Relaxed structures: SnGe2Te3

Films of SnGe2Te3 with (010) faces were cut to different thicknesses. Each has the bulk's composition, and bare surfaces. Indices refer to the conventional cell of the ordered crystal (Cm). On the hexagonal axes of the simpler crystal in which Ge and Sn aren't told apart, (010) is of the type {11-20}. The in-plane lattice was held at the bulk's, and all atoms relaxed.

The (010) surface of SnGe2Te3 (Cm), 4.3 Å film, relaxed in PBE (GPAW):
12
Lattice="10.652 -0.0038 0 -0.2022 7.7693 0 0 0 15.1559" pbc="T T F"
Te 8.822 1.106 6.459
Te 5.341 3.743 6.461
Te 1.485 6.235 6.514
Sn 3.625 1.233 6.745
Ge -0.084 3.853 6.935
Ge 7.076 6.476 6.933
Ge 7.177 2.591 8.223
Ge -0.185 7.738 8.221
Sn 3.524 5.118 8.411
Te 1.586 2.35 8.642
Te 8.721 4.991 8.697
Te 5.24 7.627 8.695

The (010) surface of SnGe2Te3 (Cm), 6.5 Å film, relaxed in PBE (GPAW):
18
Lattice="10.652 -0.0038 0 -0.2022 7.7693 0 0 0 17.3119" pbc="T T F"
Sn 3.682 1.378 6.531
Te 5.347 3.607 6.544
Te 8.845 0.998 6.638
Te 1.442 6.15 6.553
Ge 7.147 6.68 6.747
Ge 0.007 4.036 6.814
Te 1.624 2.356 8.656
Ge 7.013 2.431 8.656
Sn 3.473 4.96 8.656
Te 8.653 5.054 8.656
Ge 10.379 7.544 8.656
Te 5.161 7.661 8.656
Ge 0.007 4.036 10.498
Ge 7.147 6.68 10.565
Te 8.845 0.998 10.674
Sn 3.682 1.378 10.781
Te 5.347 3.607 10.768
Te 1.442 6.15 10.759

The (010) surface of SnGe2Te3 (Cm), 8.6 Å film, relaxed in PBE (GPAW):
24
Lattice="10.652 -0.0038 0 -0.2022 7.7693 0 0 0 19.4678" pbc="T T F"
Te 5.372 3.678 6.375
Te 1.41 6.248 6.418
Te 8.813 1.07 6.466
Sn 3.661 1.268 6.654
Ge -0.062 3.928 6.853
Ge 7.123 6.505 6.868
Ge 7.15 2.577 8.241
Ge -0.193 7.731 8.245
Sn 3.49 5.094 8.307
Te 1.603 2.37 8.579
Te 5.233 7.602 8.638
Te 8.727 4.99 8.66
Te 8.828 1.105 10.808
Te 5.334 3.717 10.83
Te 1.502 6.254 10.889
Sn 3.591 1.21 11.161
Ge -0.092 3.847 11.222
Ge 7.049 6.462 11.226
Ge 0.039 0.043 12.615
Ge 7.224 2.62 12.6
Sn 3.559 5.153 12.814
Te 8.712 4.955 13.002
Te 1.511 2.363 13.05
Te 5.271 7.563 13.093
